Relaxed structures: CdZn5O6

One point defect at a time was put into CdZn5O6: Zn vacancy (site 2 of 5); Zn vacancy (site 3 of 5). The perfect cell has 36 atoms. Its lattice was held, and the atoms relaxed.

A neutral Zn vacancy (site 2 of 5) in CdZn5O6 (P3m1), 36-atom cell, spin-polarized, relaxed in PBE (VASP):
{"group": "P31m", "cell": {"a": 5.77, "c": 16.365}, "sites": [["Cd", "1a", 0, 0, 0.6733], ["Cd", "2b", "1/3", "2/3", 0.6693], ["O", "1a", 0, 0, 0.1452], ["O", "1a", 0, 0, 0.4477], ["O", "1a", 0, 0, 0.8089], ["O", "2b", "1/3", "2/3", 0.1307], ["O", "2b", "1/3", "2/3", 0.4505], ["O", "2b", "1/3", "2/3", 0.804], ["O", "3c", 0, 0.6163, 0.9645], ["O", "3c", 0, 0.6624, 0.2909], ["O", "3c", 0, 0.6703, 0.608], ["Zn", "1a", 0, 0, 0.324], ["Zn", "2b", "1/3", "2/3", 0.0083], ["Zn", "2b", "1/3", "2/3", 0.3279], ["Zn", "3c", 0, 0.6658, 0.8476], ["Zn", "3c", 0, 0.6691, 0.4877], ["Zn", "3c", 0, 0.6692, 0.1662]]}

A neutral Zn vacancy (site 3 of 5) in CdZn5O6 (P3m1), 36-atom cell, spin-polarized, relaxed in PBE (VASP):
{"group": "P31m", "cell": {"a": 5.77, "c": 16.365}, "sites": [["Cd", "3c", 0, 0.3314, 0.6717], ["O", "1a", 0, 0, 0.291], ["O", "1a", 0, 0, 0.6168], ["O", "1a", 0, 0, 0.9677], ["O", "2b", "1/3", "2/3", 0.2862], ["O", "2b", "1/3", "2/3", 0.6108], ["O", "2b", "1/3", "2/3", 0.9695], ["O", "3c", 0, 0.3314, 0.1284], ["O", "3c", 0, 0.3353, 0.8095], ["O", "3c", 0, 0.3949, 0.4446], ["Zn", "1a", 0, 0, 0.1679], ["Zn", "1a", 0, 0, 0.8449], ["Zn", "2b", "1/3", "2/3", 0.1652], ["Zn", "2b", "1/3", "2/3", 0.4916], ["Zn", "2b", "1/3", "2/3", 0.8471], ["Zn", "3c", 0, 0.3319, 0.006], ["Zn", "3c", 0, 0.3349, 0.3279]]}
